Relaxed structures: KN3

A uniaxial stress strained KN3 along [100]. Positive strain is tensile. The atoms and the rest of the lattice relaxed, so that the only stress is the imposed one.

KN3 (I4/mcm), relaxed in MS1 (VASP):
{"group": "I4/mcm", "cell": {"a": 6.168, "c": 7.16}, "sites": [["K", "4a", 0, 0, 0.25], ["N", "4d", 0, 0.5, 0], ["N", "8h", 0.136, 0.364, 0]]}

KN3 (I4/mcm), relaxed in r2SCAN+D3(BJ) (VASP):
{"group": "I4/mcm", "cell": {"a": 6.064, "c": 6.896}, "sites": [["K", "4a", 0, 0, 0.25], ["N", "4d", 0, 0.5, 0], ["N", "8h", 0.1377, 0.3623, 0]]}

KN3 (I4/mcm), -1% uniaxial strain along [100], relaxed in r2SCAN (our DFT code):
{"group": "Ibam", "cell": {"a": 6.039, "b": 6.12, "c": 7.035}, "sites": [["K", "4a", 0, 0, 0.25], ["N", "4d", 0, 0.5, 0], ["N", "8j", 0.1367, 0.3632, 0]]}

KN3 (I4/mcm), -1% uniaxial strain along [100], relaxed in PBEsol (our DFT code):
{"group": "Ibam", "cell": {"a": 6.004, "b": 6.084, "c": 7.062}, "sites": [["K", "4a", 0, 0, 0.25], ["N", "4d", 0, 0.5, 0], ["N", "8j", 0.1383, 0.362, 0]]}

KN3 (I4/mcm), -1% uniaxial strain along [100], relaxed in MS1 (VASP):
{"group": "Ibam", "cell": {"a": 6.106, "b": 6.189, "c": 7.177}, "sites": [["K", "4a", 0, 0, 0.25], ["N", "4d", 0, 0.5, 0], ["N", "8j", 0.1365, 0.3637, 0]]}

KN3 (I4/mcm), -1% uniaxial strain along [100], relaxed in r2SCAN+D3(BJ) (VASP):
{"group": "Ibam", "cell": {"a": 6.004, "b": 6.083, "c": 6.917}, "sites": [["K", "4a", 0, 0, 0.25], ["N", "4d", 0, 0.5, 0], ["N", "8j", 0.1379, 0.3615, 0]]}

KN3 (I4/mcm), -1% uniaxial strain along [100], relaxed in LDA (CP2K):
{"group": "Ibam", "cell": {"a": 5.847, "b": 5.925, "c": 6.753}, "sites": [["K", "4a", 0, 0, 0.25], ["N", "4d", 0, 0.5, 0], ["N", "8j", 0.1423, 0.3571, 0]]}

KN3 (I4/mcm), -2% uniaxial strain along [100], relaxed in r2SCAN (our DFT code):
{"group": "Ibam", "cell": {"a": 5.978, "b": 6.139, "c": 7.056}, "sites": [["K", "4a", 0, 0, 0.25], ["N", "4d", 0, 0.5, 0], ["N", "8j", 0.137, 0.3626, 0]]}

KN3 (I4/mcm), -2% uniaxial strain along [100], relaxed in PBEsol (our DFT code):
{"group": "Ibam", "cell": {"a": 5.943, "b": 6.104, "c": 7.081}, "sites": [["K", "4a", 0, 0, 0.25], ["N", "4d", 0, 0.5, 0], ["N", "8j", 0.1389, 0.3616, 0]]}

KN3 (I4/mcm), -2% uniaxial strain along [100], relaxed in MS1 (VASP):
{"group": "Ibam", "cell": {"a": 6.044, "b": 6.21, "c": 7.196}, "sites": [["K", "4a", 0, 0, 0.25], ["N", "4d", 0, 0.5, 0], ["N", "8j", 0.1371, 0.3634, 0]]}

KN3 (I4/mcm), -2% uniaxial strain along [100], relaxed in r2SCAN+D3(BJ) (VASP):
{"group": "Ibam", "cell": {"a": 5.943, "b": 6.102, "c": 6.939}, "sites": [["K", "4a", 0, 0, 0.25], ["N", "4d", 0, 0.5, 0], ["N", "8j", 0.1379, 0.3607, 0]]}

KN3 (I4/mcm), -2% uniaxial strain along [100], relaxed in LDA (CP2K):
{"group": "Ibam", "cell": {"a": 5.788, "b": 5.945, "c": 6.775}, "sites": [["K", "4a", 0, 0, 0.25], ["N", "4d", 0, 0.5, 0], ["N", "8j", 0.1424, 0.3563, 0]]}

KN3 (I4/mcm), -3% uniaxial strain along [100], relaxed in r2SCAN (our DFT code):
{"group": "Ibam", "cell": {"a": 5.917, "b": 6.16, "c": 7.078}, "sites": [["K", "4a", 0, 0, 0.25], ["N", "4d", 0, 0.5, 0], ["N", "8j", 0.1373, 0.362, 0]]}

KN3 (I4/mcm), -3% uniaxial strain along [100], relaxed in PBEsol (our DFT code):
{"group": "Ibam", "cell": {"a": 5.882, "b": 6.125, "c": 7.102}, "sites": [["K", "4a", 0, 0, 0.25], ["N", "4d", 0, 0.5, 0], ["N", "8j", 0.1394, 0.3613, 0]]}

KN3 (I4/mcm), -3% uniaxial strain along [100], relaxed in MS1 (VASP):
{"group": "Ibam", "cell": {"a": 5.983, "b": 6.232, "c": 7.217}, "sites": [["K", "4a", 0, 0, 0.25], ["N", "4d", 0, 0.5, 0], ["N", "8j", 0.1375, 0.363, 0]]}

KN3 (I4/mcm), -3% uniaxial strain along [100], relaxed in r2SCAN+D3(BJ) (VASP):
{"group": "Ibam", "cell": {"a": 5.883, "b": 6.122, "c": 6.962}, "sites": [["K", "4a", 0, 0, 0.25], ["N", "4d", 0, 0.5, 0], ["N", "8j", 0.1381, 0.3599, 0]]}

KN3 (I4/mcm), -3% uniaxial strain along [100], relaxed in LDA (CP2K):
{"group": "Ibam", "cell": {"a": 5.729, "b": 5.966, "c": 6.798}, "sites": [["K", "4a", 0, 0, 0.25], ["N", "4d", 0, 0.5, 0], ["N", "8j", 0.1425, 0.3556, 0]]}

KN3 (I4/mcm), -3% uniaxial strain along [100], other dimensions held, relaxed in r2SCAN (our DFT code):
{"group": "Ibam", "cell": {"a": 5.917, "b": 6.1, "c": 7.015}, "sites": [["K", "4a", 0, 0, 0.25], ["N", "4d", 0, 0.5, 0], ["N", "8j", 0.1378, 0.3613, 0]]}

KN3 (I4/mcm), -3% uniaxial strain along [100], other dimensions held, relaxed in PBEsol (our DFT code):
{"group": "Ibam", "cell": {"a": 5.882, "b": 6.064, "c": 7.045}, "sites": [["K", "4a", 0, 0, 0.25], ["N", "4d", 0, 0.5, 0], ["N", "8j", 0.1397, 0.3602, 0]]}

KN3 (I4/mcm), -3% uniaxial strain along [100], other dimensions held, relaxed in MS1 (VASP):
{"group": "Ibam", "cell": {"a": 5.983, "b": 6.168, "c": 7.16}, "sites": [["K", "4a", 0, 0, 0.25], ["N", "4d", 0, 0.5, 0], ["N", "8j", 0.1379, 0.362, 0]]}

KN3 (I4/mcm), -3% uniaxial strain along [100], other dimensions held, relaxed in r2SCAN+D3(BJ) (VASP):
{"group": "Ibam", "cell": {"a": 5.883, "b": 6.064, "c": 6.895}, "sites": [["K", "4a", 0, 0, 0.25], ["N", "4d", 0, 0.5, 0], ["N", "8j", 0.1387, 0.3593, 0]]}

KN3 (I4/mcm), -3% uniaxial strain along [100], other dimensions held, relaxed in LDA (CP2K):
{"group": "Ibam", "cell": {"a": 5.729, "b": 5.906, "c": 6.732}, "sites": [["K", "4a", 0, 0, 0.25], ["N", "4d", 0, 0.5, 0], ["N", "8j", 0.1431, 0.3548, 0]]}
